Relaxed structures: SrAg2Zn

Films of SrAg2Zn with (11-20) faces were cut to different thicknesses. Each has the bulk's composition, and bare surfaces. Indices refer to the conventional cell of the ordered crystal (R-3m). The in-plane lattice was held at the bulk's, and all atoms relaxed.

SrAg2Zn (R-3m), relaxed in r2SCAN+SOC:
{"group": "R-3m", "cell": {"a": 4.564, "c": 16.121}, "sites": [["Ag", "6c", 0, 0, 0.2], ["Sr", "3a", 0, 0, 0], ["Zn", "3b", 0, 0, 0.5]]}

The (11-20) surface of SrAg2Zn (R-3m), 4.5 Å film, relaxed in r2SCAN:
8
Lattice="7.5281 -0.0494 0 -1.954 5.6581 0 0 0 15.2676" pbc="T T F"
Ag 5.078 0.542 6.427
Ag 0.496 5.066 6.427
Zn -0.977 2.829 6.606
Sr 2.787 2.804 6.692
Sr 0 0 8.576
Zn 3.764 -0.025 8.662
Ag 5.237 2.212 8.84
Ag 0.337 3.396 8.84

The (11-20) surface of SrAg2Zn (R-3m), 4.5 Å film, relaxed in PBEsol:
8
Lattice="7.4316 -0.0122 0 -1.9015 5.5766 0 0 0 15.2676" pbc="T T F"
Ag 5.02 0.555 6.44
Ag 0.51 5.01 6.44
Zn -0.951 2.788 6.593
Sr 2.765 2.782 6.706
Sr 0 0 8.562
Zn 3.716 -0.006 8.674
Ag 5.177 2.215 8.827
Ag 0.353 3.349 8.827

The (11-20) surface of SrAg2Zn (R-3m), 4.5 Å film, relaxed in r2SCAN+SOC:
8
Lattice="7.5262 -0.0501 0 -1.954 5.6569 0 0 0 15.2676" pbc="T T F"
Ag 5.076 0.542 6.429
Ag 0.496 5.064 6.429
Zn -0.977 2.828 6.606
Sr 2.786 2.803 6.689
Sr 0 0 8.579
Zn 3.763 -0.025 8.661
Ag 5.236 2.211 8.838
Ag 0.336 3.396 8.838

The (11-20) surface of SrAg2Zn (R-3m), 6.8 Å film, relaxed in r2SCAN:
12
Lattice="7.5281 -0.0494 0 -1.954 5.6581 0 0 0 17.5351" pbc="T T F"
Ag 5.079 0.55 6.515
Sr 2.787 2.804 6.528
Ag 0.495 5.058 6.515
Zn -0.977 2.829 6.574
Sr 0 0 8.768
Zn 3.764 -0.025 8.768
Ag 5.143 2.299 8.768
Ag 0.431 3.31 8.768
Ag 5.079 0.55 11.02
Zn -0.977 2.829 10.961
Sr 2.787 2.804 11.007
Ag 0.495 5.058 11.02

The (11-20) surface of SrAg2Zn (R-3m), 6.8 Å film, relaxed in PBEsol:
12
Lattice="7.4316 -0.0122 0 -1.9015 5.5766 0 0 0 17.5351" pbc="T T F"
Ag 5.026 0.556 6.531
Sr 2.765 2.782 6.545
Ag 0.504 5.009 6.531
Zn -0.951 2.788 6.579
Sr 0 0 8.768
Zn 3.716 -0.006 8.768
Ag 5.088 2.296 8.768
Ag 0.442 3.269 8.768
Ag 5.026 0.556 11.004
Zn -0.951 2.788 10.956
Sr 2.765 2.782 10.99
Ag 0.504 5.009 11.004

The (11-20) surface of SrAg2Zn (R-3m), 6.8 Å film, relaxed in r2SCAN+SOC:
12
Lattice="7.5262 -0.0501 0 -1.954 5.6569 0 0 0 17.5351" pbc="T T F"
Ag 5.077 0.551 6.517
Sr 2.786 2.803 6.525
Ag 0.495 5.056 6.517
Zn -0.977 2.828 6.576
Sr 0 0 8.768
Zn 3.763 -0.025 8.768
Ag 5.142 2.297 8.768
Ag 0.431 3.309 8.768
Ag 5.077 0.551 11.018
Zn -0.977 2.828 10.959
Sr 2.786 2.803 11.01
Ag 0.495 5.056 11.018

The (11-20) surface of SrAg2Zn (R-3m), 9.1 Å film, relaxed in r2SCAN:
16
Lattice="7.5281 -0.0494 0 -1.954 5.6581 0 0 0 19.8027" pbc="T T F"
Ag 5.066 0.567 6.515
Ag 0.508 5.041 6.515
Zn -0.977 2.829 6.589
Sr 2.787 2.804 6.559
Sr 0 0 8.716
Zn 3.764 -0.025 8.751
Ag 5.186 2.271 8.808
Ag 0.388 3.338 8.808
Ag 5.13 0.484 10.995
Ag 0.445 5.125 10.995
Zn -0.977 2.829 11.052
Sr 2.787 2.804 11.086
Sr 0 0 13.244
Zn 3.764 -0.025 13.214
Ag 5.249 2.188 13.288
Ag 0.325 3.421 13.288

The (11-20) surface of SrAg2Zn (R-3m), 9.1 Å film, relaxed in PBEsol:
16
Lattice="7.4316 -0.0122 0 -1.9015 5.5766 0 0 0 19.8027" pbc="T T F"
Ag 5.013 0.572 6.536
Ag 0.517 4.992 6.536
Zn -0.951 2.788 6.602
Sr 2.765 2.782 6.597
Sr 0 0 8.726
Zn 3.716 -0.006 8.76
Ag 5.129 2.269 8.814
Ag 0.401 3.295 8.814
Ag 5.068 0.501 10.989
Zn -0.951 2.788 11.043
Ag 0.462 5.064 10.989
Sr 2.765 2.782 11.077
Sr 0 0 13.206
Zn 3.716 -0.006 13.201
Ag 5.184 2.198 13.267
Ag 0.347 3.367 13.267

The (11-20) surface of SrAg2Zn (R-3m), 9.1 Å film, relaxed in r2SCAN+SOC:
16
Lattice="7.5262 -0.0501 0 -1.954 5.6569 0 0 0 19.8027" pbc="T T F"
Ag 5.063 0.568 6.516
Ag 0.509 5.039 6.516
Zn -0.977 2.828 6.59
Sr 2.786 2.803 6.558
Sr 0 0 8.717
Zn 3.763 -0.025 8.752
Ag 5.185 2.269 8.808
Ag 0.387 3.338 8.808
Ag 5.127 0.484 10.995
Ag 0.445 5.123 10.995
Zn -0.977 2.828 11.051
Sr 2.786 2.803 11.086
Sr 0 0 13.244
Zn 3.763 -0.025 13.212
Ag 5.249 2.186 13.287
Ag 0.323 3.421 13.287
